Relaxed structures: Zn2SSe

Biaxial strain was applied to Zn2SSe in the (0001) plane. Positive strain is tensile. Indices refer to the conventional cell of the ordered crystal (R3m). On the cubic axes of the simpler crystal in which S and Se aren't told apart, (0001) is of the type {111}. The atoms and the rest of the lattice relaxed, so that the only stress is the imposed one.

Zn2SSe (R3m), relaxed in r2SCAN-L (VASP):
{"group": "R3m", "cell": {"a": 3.914, "c": 19.229}, "sites": [["S", "3a", 0, 0, 0.8784], ["Se", "3a", 0, 0, 0.3795], ["Zn", "3a", 0, 0, 0.5074], ["Zn", "3a", 0, 0, 0.9997]]}

Zn2SSe (R3m), -1% biaxial strain in the (0001) plane, relaxed in r2SCAN (VASP):
{"group": "R3m", "cell": {"a": 3.868, "c": 19.279}, "sites": [["S", "3a", 0, 0, 0.1212], ["Se", "3a", 0, 0, 0.6201], ["Zn", "3a", 0, 0, 0.0006], ["Zn", "3a", 0, 0, 0.493]]}

Zn2SSe (R3m), -1% biaxial strain in the (0001) plane, relaxed in PBEsol (Quantum ESPRESSO):
{"group": "R3m", "cell": {"a": 3.842, "c": 19.163}, "sites": [["S", "3a", 0, 0, 0.8787], ["Se", "3a", 0, 0, 0.38], ["Zn", "3a", 0, 0, 0.5071], ["Zn", "3a", 0, 0, 0.9993]]}

Zn2SSe (R3m), -1% biaxial strain in the (0001) plane, relaxed in r2SCAN-L (VASP):
{"group": "R3m", "cell": {"a": 3.875, "c": 19.336}, "sites": [["S", "3a", 0, 0, 0.8788], ["Se", "3a", 0, 0, 0.3799], ["Zn", "3a", 0, 0, 0.5071], ["Zn", "3a", 0, 0, 0.9992]]}

Zn2SSe (R3m), -1% biaxial strain in the (0001) plane, relaxed in optB88-vdW (SIESTA):
{"group": "R3m", "cell": {"a": 3.928, "c": 19.612}, "sites": [["S", "3a", 0, 0, 0.1213], ["Se", "3a", 0, 0, 0.62], ["Zn", "3a", 0, 0, 0.0009], ["Zn", "3a", 0, 0, 0.4928]]}

Zn2SSe (R3m), +1% biaxial strain in the (0001) plane, relaxed in r2SCAN (VASP):
{"group": "R3m", "cell": {"a": 3.946, "c": 19.041}, "sites": [["S", "3a", 0, 0, 0.1221], ["Se", "3a", 0, 0, 0.6212], ["Zn", "3a", 0, 0, 0.4922], ["Zn", "3a", 0, 0, 0.9996]]}

Zn2SSe (R3m), +1% biaxial strain in the (0001) plane, relaxed in PBEsol (Quantum ESPRESSO):
{"group": "R3m", "cell": {"a": 3.92, "c": 18.913}, "sites": [["S", "3a", 0, 0, 0.1222], ["Se", "3a", 0, 0, 0.6211], ["Zn", "3a", 0, 0, 0.492], ["Zn", "3a", 0, 0, 0.9997]]}

Zn2SSe (R3m), +1% biaxial strain in the (0001) plane, relaxed in r2SCAN-L (VASP):
{"group": "R3m", "cell": {"a": 3.953, "c": 19.102}, "sites": [["S", "3a", 0, 0, 0.8779], ["Se", "3a", 0, 0, 0.3789], ["Zn", "3a", 0, 0, 0.0004], ["Zn", "3a", 0, 0, 0.5078]]}

Zn2SSe (R3m), +1% biaxial strain in the (0001) plane, relaxed in optB88-vdW (SIESTA):
{"group": "R3m", "cell": {"a": 4.007, "c": 19.365}, "sites": [["S", "3a", 0, 0, 0.8778], ["Se", "3a", 0, 0, 0.379], ["Zn", "3a", 0, 0, 0.0001], ["Zn", "3a", 0, 0, 0.5081]]}

Zn2SSe (R3m), +2% biaxial strain in the (0001) plane, relaxed in r2SCAN (VASP):
{"group": "R3m", "cell": {"a": 3.985, "c": 18.926}, "sites": [["S", "3a", 0, 0, 0.8776], ["Se", "3a", 0, 0, 0.3784], ["Zn", "3a", 0, 0, 0.0009], ["Zn", "3a", 0, 0, 0.5081]]}

Zn2SSe (R3m), +2% biaxial strain in the (0001) plane, relaxed in PBEsol (Quantum ESPRESSO):
{"group": "R3m", "cell": {"a": 3.959, "c": 18.794}, "sites": [["S", "3a", 0, 0, 0.1226], ["Se", "3a", 0, 0, 0.6216], ["Zn", "3a", 0, 0, 0.4917], ["Zn", "3a", 0, 0, 0.9992]]}

Zn2SSe (R3m), +2% biaxial strain in the (0001) plane, relaxed in r2SCAN-L (VASP):
{"group": "R3m", "cell": {"a": 3.992, "c": 18.929}, "sites": [["S", "3a", 0, 0, 0.8774], ["Se", "3a", 0, 0, 0.3782], ["Zn", "3a", 0, 0, 0.0011], ["Zn", "3a", 0, 0, 0.5083]]}

Zn2SSe (R3m), +2% biaxial strain in the (0001) plane, relaxed in optB88-vdW (SIESTA):
{"group": "R3m", "cell": {"a": 4.047, "c": 19.239}, "sites": [["S", "3a", 0, 0, 0.8774], ["Se", "3a", 0, 0, 0.3785], ["Zn", "3a", 0, 0, 0.0006], ["Zn", "3a", 0, 0, 0.5085]]}

Zn2SSe (R3m), +2% biaxial strain in the (0001) plane, other dimensions held, relaxed in r2SCAN (VASP):
{"group": "R3m", "cell": {"a": 3.985, "c": 19.158}, "sites": [["S", "3a", 0, 0, 0.878], ["Se", "3a", 0, 0, 0.3787], ["Zn", "3a", 0, 0, 0.0005], ["Zn", "3a", 0, 0, 0.5078]]}

Zn2SSe (R3m), +2% biaxial strain in the (0001) plane, other dimensions held, relaxed in PBEsol (Quantum ESPRESSO):
{"group": "R3m", "cell": {"a": 3.959, "c": 19.036}, "sites": [["S", "3a", 0, 0, 0.1221], ["Se", "3a", 0, 0, 0.6213], ["Zn", "3a", 0, 0, 0.4921], ["Zn", "3a", 0, 0, 0.9995]]}

Zn2SSe (R3m), +2% biaxial strain in the (0001) plane, other dimensions held, relaxed in r2SCAN-L (VASP):
{"group": "R3m", "cell": {"a": 3.992, "c": 19.23}, "sites": [["S", "3a", 0, 0, 0.878], ["Se", "3a", 0, 0, 0.3787], ["Zn", "3a", 0, 0, 0.0005], ["Zn", "3a", 0, 0, 0.5077]]}

Zn2SSe (R3m), +2% biaxial strain in the (0001) plane, other dimensions held, relaxed in optB88-vdW (SIESTA):
{"group": "R3m", "cell": {"a": 4.047, "c": 19.483}, "sites": [["S", "3a", 0, 0, 0.8779], ["Se", "3a", 0, 0, 0.3788], ["Zn", "3a", 0, 0, 0.0004], ["Zn", "3a", 0, 0, 0.5078]]}
